GePb2 (P3m1)

GePb2 was derived from GeSi2 (P3m1; itself made from Si by substitution) by replacing Si by Pb.

How was it computed?
r2SCAN: meta-GGA DFT (our DFT code), gave the structure
HSE06: hybrid DFT (VASP), at the r2SCAN geometry
PBEsol: plane-wave DFT (our DFT code), relaxed for itself

Computing times, on virtual CPUs of a shared AMD EPYC server
Method | k-points | One run
r2SCAN (our DFT code) | 8×8×2 | 2 min on 1 CPU
PBEsol (our DFT code) | 8×8×2 | 80 s on 1 CPU
SCAN+rVV10 (VASP) | 8×8×2 | not given
r2SCAN+SOC (our DFT code) | 8×8×2 | 2.3 min on 4 CPUs
HISS (our DFT code) | 8×8×2 | 2.1 min on 12 CPUs
HSE06 (VASP) | 8×8×2 | not given
One run is the wall time to compute the 12-atom cell from scratch, at fixed geometry with those k-points, plus any analysis of its bands, orbitals and charges, which differs between methods. HSE06 (VASP) takes its exact exchange from every second k-point along each axis.

A machine-learned potential finds that this structure, once disturbed, distorts and gains at least 81 meV per atom. HSE06 tends to make a metal's bands too wide and its moments too large, so a GGA is often nearer to measurement. The density of states is a broadened average over interpolated bands, and can be 20% or more from the value at the Fermi level itself.

Where are the atoms?
The crystal is trigonal, P3m1 (No. 156), with a = 4.575 Å, c = 23.276 Å. Its sites are Pb 1a (0, 0, 0.8654), 1b (1/3, 2/3, 0.9221), 1c (2/3, 1/3, 0.7103), 1b (1/3, 2/3, 0.5242), 1c (2/3, 1/3, 0.5808), 1c (2/3, 1/3, 0.2068), 1a (0, 0, 0.2634), 1b (1/3, 2/3, 0.0519); Ge 1a (0, 0, 0.7481), 1a (0, 0, 0.3819), 1b (1/3, 2/3, 0.4057), 1c (2/3, 1/3, 0.0896).

What is known of its stability?
At 0 K, r2SCAN finds no imaginary vibration at the zone centre. In r2SCAN it is unstable against its elements.

What does the calculation predict?
Formation energy (eV/atom): r2SCAN gives 0.253, PBEsol gives 0.331
Volume per atom (Å³): r2SCAN gives 35.16, PBEsol gives 34.62
Bulk modulus (GPa): PBEsol gives 36
Density of states within 0.4 eV of E_F (states/eV per atom): r2SCAN gives 0.26, HSE06 gives 0.21, PBEsol gives 0.30

It has no band gap in r2SCAN, and the states at the Fermi level are mainly Pb p and Ge p. It has none in HISS or HSE06 either. The machine-learned potential PET-OMat-S has no result, as its cell changes shape by over a third as it relaxes.